Relaxed structures: Hf4CuP

Films of Hf4CuP with (101) faces were cut to different thicknesses. Each has the bulk's composition, and bare surfaces. The in-plane lattice was held at the bulk's, and all atoms relaxed.

Hf4CuP (P4/mcc), relaxed in r2SCAN:
{"group": "P4/mcc", "cell": {"a": 6.43, "c": 5.243}, "sites": [["Cu", "2a", 0, 0, 0.25], ["Hf", "8m", 0.1595, 0.345, 0], ["P", "2c", 0.5, 0.5, 0.25]]}

Hf4CuP (P4/mcc), relaxed in PBEsol:
{"group": "P4/mcc", "cell": {"a": 6.387, "c": 5.186}, "sites": [["Cu", "2a", 0, 0, 0.25], ["Hf", "8m", 0.1601, 0.3454, 0], ["P", "2c", 0.5, 0.5, 0.25]]}

The (101) surface of Hf4CuP (P4/mcc), 4.0 Å film, relaxed in r2SCAN:
12
Lattice="6.4304 0 0 0 8.2971 0 0 0 15.781" pbc="T T F"
P 3.281 1.812 6.585
Hf 2.465 7.44 6.66
Hf 5.422 3.311 6.77
Cu 6.409 5.912 6.823
Hf 2.19 4.166 7.279
Hf 5.262 0.13 7.552
Hf 1.168 1.573 8.229
Hf 4.24 5.834 8.502
Cu 0.021 4.088 8.958
Hf 1.008 6.689 9.012
Hf 3.965 2.56 9.121
P 3.149 8.187 9.196

The (101) surface of Hf4CuP (P4/mcc), 4.0 Å film, relaxed in PBEsol:
12
Lattice="6.3869 0 0 0 8.2268 0 0 0 15.781" pbc="T T F"
P 3.248 1.785 6.612
Hf 2.436 7.377 6.678
Hf 5.378 3.274 6.757
Cu 6.362 5.859 6.844
Hf 2.184 4.131 7.275
Hf 5.23 0.122 7.533
Hf 1.156 1.566 8.248
Hf 4.203 5.784 8.506
Cu 0.025 4.056 8.937
Hf 1.008 6.641 9.024
Hf 3.951 2.538 9.103
P 3.139 8.13 9.169

The (101) surface of Hf4CuP (P4/mcc), 6.0 Å film, relaxed in r2SCAN:
18
Lattice="6.4304 0 0 0 8.2971 0 0 0 17.7941" pbc="T T F"
Hf 5.36 3.437 6.623
Hf 2.296 7.517 6.645
P 3.263 1.877 6.657
Cu 0.072 5.875 6.792
Hf 2.139 4.208 7.221
Hf 5.34 0.063 7.351
Hf 1.041 1.578 8.536
Hf 4.191 5.792 8.567
P 3.221 0.027 8.897
Cu 6.415 4.176 8.897
Hf 4.191 2.559 9.227
Hf 1.041 6.773 9.258
Hf 5.34 8.288 10.443
Hf 2.139 4.143 10.573
Cu 0.072 2.476 11.003
Hf 2.296 0.834 11.149
P 3.263 6.475 11.137
Hf 5.36 4.914 11.171

The (101) surface of Hf4CuP (P4/mcc), 6.0 Å film, relaxed in PBEsol:
18
Lattice="6.3869 0 0 0 8.2268 0 0 0 17.7941" pbc="T T F"
Hf 5.324 3.355 6.649
P 3.226 1.818 6.747
Hf 2.277 7.418 6.668
Cu 0.053 5.806 6.824
Hf 2.142 4.151 7.236
Hf 5.31 0.061 7.356
Hf 1.042 1.574 8.529
Hf 4.161 5.744 8.544
P 3.207 0.027 8.897
Cu 6.377 4.14 8.897
Hf 4.161 2.537 9.25
Hf 1.042 6.707 9.265
Hf 5.31 8.219 10.438
Hf 2.142 4.129 10.558
Cu 0.053 2.474 10.97
P 3.226 6.463 11.047
Hf 2.277 0.863 11.126
Hf 5.324 4.925 11.145

The (101) surface of Hf4CuP (P4/mcc), 8.1 Å film, relaxed in r2SCAN:
24
Lattice="6.4304 0 0 0 8.2971 0 0 0 19.8072" pbc="T T F"
P 3.328 1.907 6.645
Hf 2.369 7.584 6.644
Hf 5.466 3.414 6.659
Cu 0.099 5.907 6.755
Hf 2.206 4.231 7.244
Hf 5.357 0.1 7.388
Hf 1.092 1.626 8.431
Hf 4.243 5.839 8.512
Cu 6.424 4.146 8.894
P 3.245 0.071 8.964
Hf 1.027 6.751 9.181
Hf 4.219 2.552 9.257
Hf 2.211 4.15 10.551
Hf 5.403 8.249 10.626
P 3.186 6.632 10.843
Cu 0.006 2.556 10.913
Hf 2.187 0.863 11.295
Hf 5.338 5.077 11.376
Hf 1.073 6.603 12.42
Hf 4.224 2.471 12.563
Cu 6.331 0.796 13.052
Hf 0.964 3.289 13.148
P 3.102 4.795 13.162
Hf 4.062 7.415 13.164

The (101) surface of Hf4CuP (P4/mcc), 8.1 Å film, relaxed in PBEsol:
24
Lattice="6.3869 0 0 0 8.2268 0 0 0 19.8072" pbc="T T F"
P 3.274 1.843 6.732
Hf 5.392 3.36 6.682
Hf 2.352 7.472 6.675
Cu 0.074 5.844 6.8
Hf 2.189 4.176 7.277
Hf 5.317 0.088 7.4
Hf 1.078 1.61 8.44
Hf 4.207 5.783 8.517
Cu 6.378 4.111 8.903
P 3.22 0.06 8.977
Hf 1.023 6.693 9.191
Hf 4.188 2.527 9.266
Hf 2.199 4.119 10.542
Hf 5.364 8.18 10.616
P 3.167 6.586 10.83
Cu 0.009 2.535 10.905
Hf 2.18 0.862 11.29
Hf 5.309 5.036 11.368
Hf 1.07 6.558 12.407
Hf 4.198 2.47 12.531
Cu 6.313 0.802 13.007
Hf 0.995 3.286 13.125
P 3.113 4.803 13.075
Hf 4.035 7.401 13.133
